Relaxed structures from a DFT study of interstitial O in MgF2 (P42/mnm)

They can include metastable forms and reference structures, such as a clean host or a free molecule. Learned potentials proposed many of the starting structures, and made any amorphous part.

A periodic cell (F52Mg26O, charge -2), relaxed in r2SCAN:
79
Lattice="9.2388 0 -3.0447 0 4.6194 -9.1341 4.6194 9.2388 0" pbc="T T T"
Mg 6.904 6.867 -10.659
F 8.366 10.066 -10.709
Mg 11.527 11.591 -10.666
F 8.343 5.492 -10.637
F 10.092 12.938 -10.639
F 10.324 8.448 -10.457
Mg 9.233 4.578 -9.154
Mg 0.337 4.799 -9.15
Mg 4.186 4.797 -9.132
O 2.239 5.346 -9.132
F 5.973 5.996 -9.131
F 10.647 5.967 -9.139
F 7.835 7.812 -9.131
F 3.176 7.912 -9.124
Mg 4.591 9.23 -9.116
Mg 9.23 9.268 -9.12
F 6.04 10.565 -9.13
F 10.632 10.673 -9.1
F 7.975 12.194 -9.126
F 12.438 12.459 -9.11
Mg 2.246 6.787 -7.736
F 5.475 3.709 -7.605
F 8.335 5.523 -7.639
Mg 6.884 6.878 -7.619
F 5.536 8.325 -7.591
F 10.154 8.322 -7.614
F 8.31 10.092 -7.564
F 3.737 10.192 -7.589
F 12.964 10.163 -7.597
Mg 6.924 11.518 -7.606
Mg 11.516 11.584 -7.61
F 5.458 12.809 -7.563
F 3.961 5.772 -7.355
F 3.207 3.225 -6.095
F 7.856 3.237 -6.09
Mg 4.675 4.591 -6.053
Mg 9.269 4.663 -6.12
F 10.646 6.079 -6.144
F 7.863 7.796 -6.098
F 3.226 7.864 -6.056
Mg 4.603 9.229 -6.08
Mg 9.264 9.199 -6.094
F 6.049 10.591 -6.054
F 10.667 10.614 -6.088
F 6.156 5.929 -6.02
F 10.348 3.853 -4.772
Mg 7.003 2.285 -4.569
F 5.509 3.618 -4.576
F 0.902 3.682 -4.588
Mg 2.337 6.923 -4.619
Mg 11.599 6.914 -4.561
F 5.561 8.282 -4.586
F 10.159 8.273 -4.594
F 8.366 10.119 -4.597
F 12.998 10.101 -4.625
Mg 2.335 2.295 -4.539
F 3.753 5.517 -4.535
F 8.413 5.495 -4.537
Mg 7.006 6.883 -4.542
F 1.418 1.344 -3.054
F 6.156 1.3 -3.114
F 9.773 2.347 -3.074
F 3.224 3.225 -3.087
F 6.063 5.952 -3.061
F 3.218 7.831 -3.081
F 12.469 7.863 -3.053
Mg 4.646 9.178 -3.059
Mg 9.323 9.205 -3.069
F 7.601 3.367 -3.033
Mg 9.379 4.358 -3.044
Mg 4.644 4.555 -3.031
F 10.682 5.976 -3.048
F 7.858 7.84 -3.036
F 3.962 1.14 -1.776
F 5.495 8.174 -1.592
F 5.496 3.662 -1.477
F 3.761 5.541 -1.542
Mg 6.97 6.855 -1.524
Mg 2.255 2.168 -1.407

A periodic cell (F52Mg26O), relaxed in r2SCAN:
79
Lattice="9.2388 0 -3.0447 0 4.6194 -9.1341 4.6194 9.2388 0" pbc="T T T"
F 8.324 5.566 -10.669
Mg 6.942 6.966 -10.67
F 10.194 8.357 -10.678
F 8.381 10.17 -10.685
Mg 11.571 11.599 -10.668
F 10.168 12.981 -10.669
F 10.654 6.068 -9.155
F 3.27 7.838 -9.163
F 7.876 7.858 -9.15
Mg 4.657 9.249 -9.153
Mg 9.289 9.251 -9.161
F 6.156 10.56 -9.184
F 7.91 12.452 -9.161
F 7.756 3.351 -9.086
Mg 4.654 4.644 -9.143
Mg 9.22 4.711 -9.109
F 1.406 6.074 -9.148
F 6.039 6.056 -9.135
F 10.667 10.671 -9.147
F 5.531 3.732 -7.604
O 1.057 3.851 -7.629
F 3.715 5.541 -7.624
F 8.362 5.592 -7.583
Mg 2.352 6.972 -7.628
Mg 6.955 6.969 -7.618
F 10.188 8.345 -7.623
F 5.558 8.354 -7.627
F 3.62 10.044 -7.624
F 8.412 10.144 -7.628
F 12.988 10.192 -7.647
Mg 7.054 11.515 -7.627
Mg 11.555 11.575 -7.612
F 4.83 11.879 -7.609
F 3.287 3.213 -6.085
F 7.854 3.258 -6.101
Mg 9.271 4.632 -6.096
Mg 4.642 4.651 -6.095
F 10.676 6.025 -6.106
F 6.036 6.053 -6.102
F 3.266 7.84 -6.089
F 7.858 7.873 -6.095
Mg 4.661 9.243 -6.096
Mg 9.274 9.254 -6.091
F 6.163 10.55 -6.063
F 10.668 10.659 -6.093
F 8.354 0.974 -4.627
Mg 2.349 2.33 -4.574
Mg 6.942 2.355 -4.58
F 0.918 3.722 -4.596
F 10.185 3.733 -4.581
F 5.559 3.754 -4.571
F 3.723 5.548 -4.576
F 8.361 5.553 -4.58
Mg 6.961 6.949 -4.578
Mg 2.339 6.952 -4.578
Mg 11.56 6.954 -4.59
F 5.546 8.33 -4.567
F 10.152 8.334 -4.588
F 8.383 10.181 -4.561
Mg 9.216 0.096 -3.104
F 1.432 1.42 -3.055
F 6.049 1.427 -3.061
F 7.873 3.244 -3.057
F 3.24 3.258 -3.055
Mg 9.277 4.644 -3.062
Mg 4.639 4.657 -3.054
F 6.047 6.045 -3.057
F 10.667 6.051 -3.06
F 3.242 7.869 -3.059
F 7.864 7.867 -3.059
F 12.384 7.965 -3.112
Mg 4.648 9.261 -3.069
Mg 9.271 9.26 -3.055
F 5.543 3.724 -1.552
F 3.733 0.929 -1.533
Mg 2.342 2.33 -1.54
F 3.749 5.576 -1.514
Mg 6.969 6.951 -1.541
F 5.541 8.35 -1.525

A periodic cell (F52Mg26O, charge +2, atomic moments summing to 1.9 μB), relaxed in r2SCAN:
79
Lattice="9.2388 0 -3.0447 0 4.6194 -9.1341 4.6194 9.2388 0" pbc="T T T"
Mg 6.967 7.006 -10.67
F 10.156 8.332 -10.686
F 10.152 12.939 -10.671
F 8.343 5.549 -10.645
F 8.339 10.159 -10.63
Mg 11.529 11.485 -10.647
F 10.682 6.022 -9.178
F 12.471 12.482 -9.176
O 2.322 4.616 -9.126
Mg 4.894 4.682 -9.143
Mg 9.242 4.666 -9.095
F 1.348 6.024 -9.125
F 6.095 6.115 -9.143
F 3.22 7.815 -9.132
F 7.884 7.874 -9.144
Mg 4.627 9.243 -9.135
Mg 9.284 9.227 -9.125
F 6.038 10.673 -9.139
F 10.637 10.652 -9.113
F 7.908 12.466 -9.139
F 3.715 5.541 -7.699
F 5.55 12.947 -7.69
F 5.548 3.718 -7.612
F 8.334 5.556 -7.603
Mg 6.985 6.997 -7.606
F 10.183 8.321 -7.609
F 5.555 8.367 -7.616
F 3.71 10.119 -7.605
F 8.353 10.154 -7.627
F 12.961 10.163 -7.617
Mg 11.585 11.551 -7.608
Mg 2.369 7.065 -7.527
Mg 6.895 11.408 -7.537
F 3.195 3.224 -6.147
F 7.845 3.222 -6.087
Mg 4.641 4.59 -6.067
Mg 9.22 4.625 -6.088
F 5.988 6.048 -6.141
F 10.642 5.993 -6.099
F 7.854 7.876 -6.081
Mg 4.635 9.232 -6.072
Mg 9.278 9.243 -6.091
F 10.649 10.648 -6.096
F 3.268 7.84 -6.029
F 5.993 10.638 -6.041
Mg 2.317 2.315 -4.566
Mg 6.91 2.32 -4.575
F 0.913 3.712 -4.571
F 5.531 3.706 -4.564
F 10.144 3.714 -4.553
F 3.7 5.51 -4.595
F 8.31 5.546 -4.572
Mg 11.511 6.874 -4.576
Mg 6.928 6.952 -4.605
F 10.161 8.315 -4.575
F 8.341 10.157 -4.567
F 12.943 10.15 -4.573
Mg 2.326 6.915 -4.534
F 5.551 8.354 -4.543
F 3.26 3.227 -3.09
F 7.858 3.219 -3.069
Mg 4.615 4.634 -3.065
Mg 9.212 4.643 -3.057
F 5.984 6.025 -3.112
Mg 9.25 9.207 -3.085
Mg 4.614 9.277 -3.07
F 1.438 1.403 -2.99
F 6.025 1.388 -3.007
F 10.613 5.998 -3.038
F 3.266 7.82 -2.998
F 7.81 7.845 -3.005
F 12.404 7.757 -3.039
Mg 13.605 9.193 -3.042
Mg 2.357 2.45 -1.594
Mg 6.881 6.8 -1.615
F 5.546 3.751 -1.533
F 3.704 5.505 -1.519
F 3.707 0.918 -1.448
F 5.544 8.33 -1.438

A periodic cell (F52Mg26O, charge -1, atomic moments summing to 0.9 μB), relaxed in r2SCAN:
79
Lattice="9.2388 0 -3.0447 0 4.6194 -9.1341 4.6194 9.2388 0" pbc="T T T"
Mg 6.94 6.917 -10.66
F 8.381 10.12 -10.676
Mg 11.567 11.53 -10.654
F 8.287 5.459 -10.627
F 10.17 12.921 -10.644
F 10.342 8.478 -10.483
Mg 4.615 4.632 -9.132
Mg 9.249 4.584 -9.148
Mg 0.069 4.654 -9.147
O 1.839 5.561 -9.14
F 6.054 6.004 -9.125
F 10.642 5.991 -9.141
F 7.876 7.831 -9.141
F 3.204 7.872 -9.126
Mg 4.614 9.227 -9.126
Mg 9.255 9.278 -9.114
F 6.065 10.582 -9.135
F 10.637 10.69 -9.091
F 7.867 12.423 -9.13
F 12.476 12.43 -9.11
Mg 2.283 6.866 -7.666
F 5.558 3.701 -7.605
F 8.342 5.513 -7.629
F 3.847 5.573 -7.554
Mg 6.95 6.914 -7.614
F 5.561 8.314 -7.612
F 10.179 8.343 -7.612
F 3.748 10.147 -7.59
F 8.333 10.136 -7.585
F 12.969 10.112 -7.615
Mg 6.925 11.53 -7.607
Mg 11.582 11.543 -7.593
F 5.466 12.825 -7.576
F 3.221 3.215 -6.102
F 7.89 3.209 -6.072
Mg 4.651 4.604 -6.08
Mg 9.275 4.65 -6.118
F 6.089 5.981 -6.067
F 10.633 6.08 -6.142
F 3.28 7.78 -6.098
F 7.88 7.81 -6.09
Mg 4.643 9.198 -6.085
Mg 9.274 9.22 -6.085
F 6.055 10.591 -6.068
F 10.659 10.633 -6.087
F 10.369 3.873 -4.746
Mg 2.338 2.29 -4.555
Mg 6.966 2.299 -4.559
F 0.934 3.693 -4.583
F 5.509 3.651 -4.599
F 3.727 5.497 -4.552
F 8.399 5.494 -4.551
Mg 2.336 6.923 -4.603
Mg 6.994 6.879 -4.552
Mg 11.579 6.9 -4.576
F 5.575 8.285 -4.575
F 10.175 8.299 -4.573
F 8.361 10.12 -4.573
F 12.914 10.064 -4.624
F 1.411 1.362 -3.053
F 6.084 1.352 -3.064
F 9.656 2.355 -3.07
F 3.276 3.154 -3.055
F 6.057 5.963 -3.059
F 3.237 7.809 -3.077
Mg 4.649 9.182 -3.053
Mg 9.293 9.21 -3.051
F 7.586 3.412 -3.037
Mg 9.359 4.419 -3.047
Mg 4.652 4.563 -3.041
F 10.678 5.984 -3.045
F 7.865 7.828 -3.037
F 12.477 7.829 -3.049
F 3.856 0.947 -1.583
F 5.492 8.194 -1.572
Mg 2.295 2.245 -1.48
F 5.498 3.659 -1.478
F 3.75 5.523 -1.541
Mg 6.962 6.879 -1.53

A periodic cell (F52Mg26O, charge +1, atomic moments summing to 0.9 μB), relaxed in r2SCAN:
79
Lattice="9.2388 0 -3.0447 0 4.6194 -9.1341 4.6194 9.2388 0" pbc="T T T"
Mg 13.744 13.754 -12.145
F 8.369 5.55 -10.663
Mg 6.965 6.967 -10.679
F 10.15 8.324 -10.672
F 10.127 12.942 -10.653
F 8.343 10.164 -10.645
Mg 11.53 11.524 -10.638
Mg 4.754 4.74 -9.171
F 10.669 6.01 -9.166
O 2.332 4.611 -9.134
Mg 9.224 4.626 -9.108
F 1.378 6.054 -9.141
F 6.098 6.075 -9.14
F 3.221 7.833 -9.126
F 7.859 7.87 -9.145
Mg 4.627 9.244 -9.135
Mg 9.258 9.234 -9.128
F 10.64 10.627 -9.12
F 6.033 10.655 -9.145
F 7.889 12.421 -9.13
F 12.411 12.491 -9.13
F 5.502 3.723 -7.647
F 3.739 5.589 -7.621
F 8.353 5.56 -7.603
Mg 6.967 6.972 -7.607
F 5.53 8.343 -7.609
F 10.147 8.314 -7.611
F 3.718 10.143 -7.602
F 8.333 10.169 -7.623
F 12.964 10.178 -7.597
Mg 11.548 11.562 -7.609
Mg 2.364 7.04 -7.533
Mg 6.854 11.448 -7.535
F 5.414 12.821 -7.546
F 3.187 3.236 -6.135
F 7.834 3.234 -6.088
Mg 4.639 4.611 -6.089
Mg 9.236 4.618 -6.087
F 6.035 6.024 -6.114
F 10.654 5.989 -6.092
F 7.842 7.88 -6.089
Mg 4.621 9.239 -6.063
Mg 9.26 9.251 -6.095
F 10.66 10.636 -6.093
F 3.223 7.877 -6.031
F 6.029 10.587 -6.026
Mg 2.317 2.315 -4.567
Mg 6.947 2.308 -4.572
F 0.897 3.694 -4.562
F 5.527 3.689 -4.584
F 10.161 3.7 -4.557
F 3.726 5.54 -4.593
F 8.349 5.556 -4.571
Mg 11.529 6.899 -4.574
Mg 6.943 6.952 -4.596
F 10.141 8.31 -4.578
F 8.358 10.175 -4.575
F 8.372 0.908 -4.536
Mg 2.313 6.917 -4.542
F 5.527 8.326 -4.544
F 6.083 1.38 -3.051
F 7.854 3.244 -3.062
F 3.222 3.281 -3.107
Mg 4.631 4.628 -3.073
Mg 9.237 4.636 -3.053
F 6.031 5.989 -3.111
Mg 9.269 9.244 -3.074
F 1.446 1.393 -3.002
F 10.636 6.002 -3.036
F 3.22 7.844 -3.024
F 12.399 7.798 -3.041
F 7.824 7.857 -3.014
Mg 4.616 9.257 -3.048
F 3.842 1.049 -1.591
Mg 2.396 2.416 -1.597
Mg 6.886 6.823 -1.608
F 5.536 3.727 -1.534
F 3.727 5.527 -1.527
F 5.518 8.279 -1.514

A periodic cell (F52Mg26O, charge +1, atomic moments summing to 0.9 μB), relaxed in r2SCAN:
79
Lattice="9.2388 0 -3.0447 0 4.6194 -9.1341 4.6194 9.2388 0" pbc="T T T"
Mg 11.594 11.577 -10.667
F 10.139 13.023 -10.695
F 8.348 5.595 -10.638
F 10.137 8.336 -10.627
F 8.308 10.115 -10.623
Mg 7.089 7.097 -10.457
F 10.652 10.695 -9.168
F 12.462 12.514 -9.16
Mg 0.057 4.642 -9.121
Mg 4.603 4.632 -9.077
Mg 9.271 4.647 -9.12
F 1.407 6.043 -9.09
F 6.045 6.047 -9.091
F 10.66 6.046 -9.106
F 3.214 7.84 -9.127
Mg 4.603 9.227 -9.094
Mg 9.293 9.296 -9.085
F 6.016 10.601 -9.065
F 7.844 12.434 -9.134
F 7.891 7.928 -8.969
Mg 11.568 11.562 -7.658
F 0.923 3.722 -7.597
F 5.523 3.697 -7.599
F 3.713 5.536 -7.575
F 8.378 5.598 -7.613
Mg 2.325 6.949 -7.579
F 5.519 8.31 -7.583
F 10.204 8.379 -7.571
F 3.718 10.168 -7.593
F 8.389 10.199 -7.558
F 12.978 10.174 -7.61
Mg 6.947 11.553 -7.581
Mg 6.939 6.943 -7.53
F 7.901 3.337 -6.247
F 3.232 3.222 -6.06
Mg 4.615 4.597 -6.064
Mg 9.3 4.697 -6.108
F 6.03 5.962 -6.075
F 10.683 6.05 -6.07
F 3.231 7.865 -6.072
Mg 4.637 9.251 -6.076
Mg 9.275 9.257 -6.06
F 6.046 10.633 -6.065
F 10.733 10.675 -6.051
F 7.831 7.851 -6.013
Mg 7.155 2.522 -4.734
F 8.508 1.05 -4.631
Mg 2.316 2.327 -4.556
F 0.955 3.744 -4.56
F 10.111 3.706 -4.562
F 8.312 5.488 -4.552
Mg 6.871 6.851 -4.554
F 5.517 8.289 -4.566
F 5.558 3.647 -4.514
F 3.728 5.522 -4.543
Mg 11.555 6.946 -4.547
Mg 2.347 6.958 -4.55
F 10.049 8.27 -4.503
F 8.373 10.177 -4.522
F 6.633 0.92 -3.468
F 1.466 1.361 -3.056
Mg 4.661 9.227 -3.059
F 3.235 3.196 -3
F 7.807 3.211 -3.012
Mg 4.589 4.609 -3.01
Mg 9.257 4.642 -3.013
F 5.985 5.95 -3.015
F 10.645 6.044 -3.017
F 7.703 7.702 -3.005
F 3.218 7.884 -2.999
F 12.46 7.907 -3.048
Mg 8.934 9.062 -3.035
O 5.698 1.312 -2.498
F 3.62 0.853 -1.468
Mg 2.27 2.315 -1.495
F 5.548 3.695 -1.49
F 3.711 5.533 -1.481
Mg 6.857 6.847 -1.46
F 5.52 8.307 -1.499

A periodic cell (F52Mg26O, charge +1, atomic moments summing to 0.9 μB), relaxed in r2SCAN:
79
Lattice="9.2388 0 -3.0447 0 4.6194 -9.1341 4.6194 9.2388 0" pbc="T T T"
F 8.34 10.166 -10.704
Mg 11.62 11.658 -10.664
F 10.188 13.039 -10.667
F 8.294 5.545 -10.646
F 10.237 8.431 -10.639
Mg 6.789 6.805 -10.507
F 10.628 6.07 -9.156
F 6.013 10.656 -9.159
F 10.615 10.703 -9.205
F 7.825 12.452 -9.154
Mg 4.574 4.597 -9.129
Mg 9.265 4.661 -9.131
F 1.379 6.096 -9.128
F 7.804 7.826 -9.139
F 3.227 7.88 -9.146
Mg 4.627 9.269 -9.129
Mg 9.214 9.268 -9.135
F 12.479 12.522 -9.136
F 5.955 5.993 -9.01
Mg 11.532 11.584 -7.693
F 5.495 3.718 -7.607
F 0.917 3.754 -7.621
F 3.667 5.539 -7.634
F 8.332 5.551 -7.595
Mg 6.923 6.941 -7.56
Mg 2.338 6.973 -7.609
Mg 11.526 6.96 -7.622
F 10.105 8.326 -7.637
F 5.533 8.35 -7.605
F 8.267 10.132 -7.632
F 3.715 10.197 -7.621
F 12.936 10.195 -7.63
Mg 6.903 11.563 -7.62
F 10.569 10.602 -6.257
F 3.202 3.239 -6.107
F 7.801 3.215 -6.131
Mg 9.245 4.609 -6.106
Mg 4.561 4.664 -6.122
F 10.619 6.065 -6.056
F 3.237 7.859 -6.083
Mg 9.182 9.223 -6.121
Mg 4.609 9.278 -6.096
F 6.01 10.666 -6.09
F 6.008 6.011 -6.046
F 7.838 7.812 -6.042
Mg 6.787 2.156 -4.767
F 8.315 0.968 -4.577
Mg 2.308 2.335 -4.578
F 0.927 3.747 -4.569
F 5.414 3.658 -4.599
F 3.675 5.547 -4.572
Mg 11.616 7.036 -4.607
F 5.535 8.39 -4.573
F 10.19 8.425 -4.588
F 8.348 10.186 -4.576
F 10.143 3.768 -4.527
F 8.322 5.515 -4.515
Mg 6.87 6.974 -4.544
O 7.265 3.79 -3.576
F 6.061 1.471 -3.06
F 5.96 6.064 -3.051
F 10.723 6.206 -3.069
F 7.859 7.838 -3.055
F 3.233 7.895 -3.091
F 12.509 7.924 -3.071
Mg 4.627 9.298 -3.067
Mg 9.232 9.264 -3.055
F 1.392 1.454 -3.042
F 3.2 3.25 -3.039
Mg 4.561 4.658 -3.038
Mg 9.486 4.828 -3.003
F 8.223 3.126 -2.696
F 3.723 0.944 -1.529
Mg 2.313 2.34 -1.523
F 5.533 3.698 -1.54
F 3.708 5.566 -1.514
Mg 6.909 6.95 -1.534
F 5.544 8.391 -1.545
Mg 0.034 0.051 -0.007

A periodic cell (F52Mg26O), relaxed in r2SCAN:
79
Lattice="9.2388 0 -3.0447 0 4.6194 -9.1341 4.6194 9.2388 0" pbc="T T T"
Mg 6.918 6.941 -10.662
F 8.303 10.144 -10.667
F 8.27 5.498 -10.647
F 10.166 8.372 -10.632
Mg 11.507 11.539 -10.646
F 10.123 12.963 -10.65
F 10.64 6.016 -9.169
F 3.213 7.832 -9.154
F 6.01 10.632 -9.152
Mg 9.21 4.609 -9.144
Mg 4.62 4.656 -9.118
F 6.021 6.037 -9.148
F 7.823 7.848 -9.139
Mg 4.607 9.245 -9.137
Mg 9.21 9.252 -9.13
F 10.605 10.645 -9.124
F 7.868 12.435 -9.117
F 12.413 12.458 -9.123
F 2.02 5.29 -8.73
F 5.521 3.713 -7.607
F 8.314 5.545 -7.632
Mg 6.907 6.936 -7.61
Mg 11.527 6.929 -7.616
Mg 2.352 7.002 -7.581
F 5.507 8.337 -7.608
F 10.127 8.332 -7.616
F 3.681 10.14 -7.614
F 8.295 10.148 -7.61
F 12.931 10.159 -7.611
Mg 6.894 11.545 -7.621
Mg 11.525 11.548 -7.609
F 5.369 12.814 -7.604
F 3.912 5.686 -7.522
F 7.819 3.223 -6.087
F 3.188 3.267 -6.127
Mg 4.652 4.628 -6.068
Mg 9.194 4.639 -6.105
F 6.073 6.007 -6.057
F 10.603 6.026 -6.112
F 3.203 7.882 -6.052
F 7.827 7.853 -6.094
Mg 9.218 9.245 -6.096
Mg 4.612 9.258 -6.082
F 6.017 10.632 -6.094
F 10.59 10.659 -6.1
Mg 2.296 2.33 -4.604
Mg 6.899 2.308 -4.578
F 0.885 3.72 -4.577
F 10.148 3.764 -4.609
F 3.708 5.548 -4.571
F 8.316 5.54 -4.554
Mg 11.5 6.914 -4.584
Mg 6.935 6.952 -4.558
F 5.525 8.341 -4.568
F 10.114 8.329 -4.573
F 12.817 10.078 -4.622
F 8.318 10.169 -4.575
F 5.533 3.724 -4.55
F 1.389 1.42 -3.09
F 7.854 3.195 -3.06
F 3.225 3.259 -3.11
F 3.206 7.82 -3.051
F 12.375 7.808 -3.057
Mg 4.607 9.242 -3.05
Mg 13.716 9.194 -3.065
F 6.002 1.412 -3.047
Mg 9.231 4.611 -3.046
Mg 4.619 4.658 -3.048
F 10.606 6.014 -3.045
F 6.008 6.05 -3.038
F 7.823 7.867 -3.031
Mg 9.228 9.256 -3.046
Mg 2.331 2.387 -1.615
F 3.71 0.955 -1.541
F 5.517 3.723 -1.535
F 3.675 5.52 -1.523
Mg 6.924 6.946 -1.517
F 5.493 8.327 -1.51
O 1.062 1.625 -0.216

A periodic cell (F52Mg26O), relaxed in r2SCAN:
79
Lattice="9.2388 0 -3.0447 0 4.6194 -9.1341 4.6194 9.2388 0" pbc="T T T"
F 8.33 5.605 -10.737
Mg 6.918 6.973 -10.664
F 10.159 8.347 -10.653
Mg 11.515 11.553 -10.682
F 10.092 12.927 -10.675
F 8.339 10.173 -10.641
Mg 9.153 4.738 -9.216
F 10.617 6.057 -9.159
F 12.248 12.623 -9.241
Mg 4.628 4.631 -9.133
F 1.417 6.034 -9.139
F 6.04 6.027 -9.142
F 7.859 7.84 -9.129
F 3.231 7.87 -9.13
Mg 9.254 9.247 -9.128
Mg 4.623 9.273 -9.125
F 10.653 10.638 -9.136
F 6.026 10.666 -9.126
F 7.833 12.485 -9.121
F 9.508 3.128 -8.06
F 0.895 3.735 -7.602
F 5.522 3.734 -7.602
F 8.348 5.542 -7.601
F 3.72 5.552 -7.606
Mg 6.934 6.943 -7.608
Mg 2.324 6.952 -7.618
F 5.528 8.332 -7.621
F 10.167 8.329 -7.62
F 3.736 10.199 -7.59
F 8.36 10.157 -7.619
F 12.933 10.163 -7.633
Mg 6.942 11.559 -7.603
Mg 11.551 11.597 -7.631
F 3.271 3.203 -6.103
F 7.833 3.275 -6.076
Mg 4.625 4.639 -6.084
F 6.03 6.037 -6.082
F 3.234 7.847 -6.09
F 7.862 7.841 -6.087
Mg 4.641 9.248 -6.092
Mg 9.282 9.233 -6.103
F 6.146 10.546 -6.092
F 10.663 10.659 -6.103
Mg 9.223 4.701 -6.004
F 10.629 6.099 -6.048
F 8.345 0.941 -4.584
Mg 6.935 2.33 -4.572
F 5.542 3.736 -4.567
F 3.71 5.532 -4.552
Mg 2.315 6.928 -4.57
Mg 6.926 6.965 -4.556
Mg 11.582 6.966 -4.563
F 5.528 8.342 -4.567
F 10.186 8.352 -4.558
F 8.407 10.124 -4.573
Mg 2.459 2.263 -4.547
F 10.148 3.733 -4.522
F 8.318 5.572 -4.517
O 1.304 3.897 -4.278
F 1.445 1.393 -3.056
F 10.65 6.028 -3.061
F 3.241 7.857 -3.058
Mg 4.627 9.268 -3.059
F 6.025 1.424 -3.041
F 3.36 3.166 -2.986
F 7.827 3.261 -3.049
Mg 4.653 4.641 -3.033
Mg 9.239 4.64 -3.016
F 6.025 6.049 -3.034
F 7.834 7.872 -3.044
F 12.467 7.866 -3.042
Mg 9.258 9.248 -3.035
F 3.718 0.922 -1.51
Mg 2.318 2.333 -1.52
F 5.565 3.764 -1.495
F 3.719 5.55 -1.521
Mg 6.941 6.957 -1.516
F 5.532 8.345 -1.535
Mg 0.019 0.016 -0.025

A periodic cell (F52Mg26O, charge -1, atomic moments summing to 0.9 μB), relaxed in r2SCAN:
79
Lattice="9.2388 0 -3.0447 0 4.6194 -9.1341 4.6194 9.2388 0" pbc="T T T"
F 8.297 5.518 -10.676
Mg 6.875 6.916 -10.682
F 10.123 8.278 -10.656
F 8.328 10.151 -10.685
Mg 11.538 11.508 -10.686
F 10.15 12.943 -10.695
F 7.67 7.987 -9.266
Mg 4.633 4.594 -9.159
F 1.377 5.979 -9.163
F 5.96 6.045 -9.181
F 3.196 7.803 -9.168
F 6.007 10.603 -9.152
F 10.55 10.702 -9.208
F 12.468 12.344 -9.179
Mg 9.198 4.58 -9.133
Mg 4.632 9.175 -9.148
Mg 9.232 9.207 -9.13
F 7.825 12.435 -9.148
F 3.719 5.503 -7.673
F 9.21 6.889 -7.713
F 5.521 3.697 -7.618
O 8.044 5.195 -7.613
Mg 2.314 6.883 -7.647
Mg 7.043 6.92 -7.629
Mg 11.309 6.901 -7.64
F 5.519 8.284 -7.619
F 10.473 8.763 -7.613
F 3.682 10.08 -7.637
F 8.286 10.11 -7.625
F 12.922 10.118 -7.633
Mg 6.901 11.517 -7.625
Mg 11.506 11.494 -7.627
F 5.475 12.879 -7.648
F 1.504 5.825 -6.236
F 7.848 3.099 -6.073
F 3.206 3.185 -6.115
Mg 4.576 4.638 -6.104
Mg 9.198 4.564 -6.106
F 5.944 6.055 -6.079
F 3.179 7.777 -6.111
Mg 4.589 9.169 -6.097
Mg 9.236 9.225 -6.116
F 5.993 10.593 -6.105
F 10.697 5.866 -5.999
F 7.727 7.939 -5.999
F 10.545 10.715 -6.041
Mg 2.288 2.267 -4.587
Mg 6.886 2.307 -4.563
F 10.1 3.642 -4.555
F 0.931 3.66 -4.578
F 5.501 3.737 -4.572
F 3.625 5.521 -4.581
F 8.29 5.503 -4.564
Mg 6.879 6.907 -4.571
Mg 11.54 6.886 -4.573
F 10.126 8.289 -4.594
F 8.321 10.14 -4.567
F 12.894 10.103 -4.565
F 5.473 8.299 -4.544
F 1.363 1.353 -3.058
F 5.984 1.374 -3.065
F 3.183 3.187 -3.058
F 7.807 3.2 -3.059
Mg 4.54 4.633 -3.07
Mg 9.213 4.591 -3.053
F 10.62 5.98 -3.058
F 3.176 7.776 -3.054
F 12.431 7.813 -3.061
Mg 4.549 9.199 -3.054
Mg 9.213 9.206 -3.071
F 5.977 6.004 -3.043
F 7.811 7.816 -3.05
Mg 13.827 9.214 -3.049
F 5.456 3.677 -1.594
F 3.678 0.866 -1.548
Mg 2.28 2.269 -1.548
F 3.712 5.512 -1.493
Mg 6.908 6.905 -1.533
F 5.495 8.301 -1.53

A periodic cell (F52Mg26O, charge -2), relaxed in r2SCAN:
79
Lattice="9.2388 0 -3.0447 0 4.6194 -9.1341 4.6194 9.2388 0" pbc="T T T"
Mg 9.22 4.667 -12.162
F 8.381 5.504 -10.567
Mg 6.97 6.893 -10.591
F 10.161 8.312 -10.623
F 8.328 10.069 -10.572
Mg 11.584 11.5 -10.612
F 10.238 12.934 -10.553
Mg 9.357 4.49 -9.104
Mg 4.655 4.593 -9.091
F 6.054 5.992 -9.066
F 10.671 6.016 -9.081
F 1.393 6.076 -9.127
F 3.254 7.823 -9.098
F 7.883 7.79 -9.08
Mg 4.655 9.223 -9.104
Mg 9.269 9.212 -9.069
F 6.029 10.644 -9.143
F 10.674 10.605 -9.093
F 7.892 12.445 -9.094
F 12.468 12.432 -9.098
F 1.058 3.898 -7.702
F 5.564 3.685 -7.559
F 8.355 5.395 -7.632
F 3.732 5.51 -7.566
Mg 6.993 6.841 -7.56
Mg 2.338 6.931 -7.574
F 5.616 8.314 -7.603
F 10.167 8.348 -7.554
F 3.689 10.055 -7.606
F 13.029 10.123 -7.56
F 8.328 10.166 -7.625
Mg 11.593 11.498 -7.57
Mg 6.907 11.573 -7.63
F 5.539 11.188 -6.277
F 3.236 3.173 -6.083
F 6.046 5.978 -6.053
F 10.656 6.003 -6.059
F 8.079 7.533 -6.123
F 3.241 7.866 -6.084
F 10.643 10.598 -6.107
F 7.855 3.164 -6.036
Mg 4.639 4.593 -6.04
Mg 9.26 4.589 -6.049
Mg 4.854 9.292 -6.03
Mg 9.04 9.269 -5.955
F 6.927 9.572 -5.525
Mg 2.34 2.133 -4.603
F 10.207 8.363 -4.564
F 12.957 10.133 -4.572
Mg 6.871 2.223 -4.526
F 1.003 3.694 -4.462
F 5.534 3.673 -4.524
F 10.177 3.704 -4.509
F 8.302 5.413 -4.544
F 3.704 5.506 -4.543
Mg 11.526 6.926 -4.523
Mg 2.345 6.97 -4.53
Mg 7.004 6.979 -4.476
F 5.305 8.061 -4.506
F 8.744 10.477 -4.357
F 1.424 1.355 -3.002
F 3.189 3.24 -3.008
F 7.852 3.166 -3.008
Mg 4.607 4.591 -3.007
Mg 9.209 4.62 -3.001
F 6.011 5.914 -2.984
F 10.642 6.001 -3
F 3.215 7.817 -2.966
F 12.481 7.818 -2.986
O 7.845 7.875 -3.035
Mg 4.684 9.147 -3.008
Mg 9.228 9.152 -2.967
F 6.168 1.279 -2.921
Mg 7.014 6.984 -1.582
Mg 2.346 2.304 -1.509
F 5.532 3.648 -1.483
F 3.693 5.499 -1.473
F 3.795 0.975 -1.415
F 5.489 8.3 -1.428
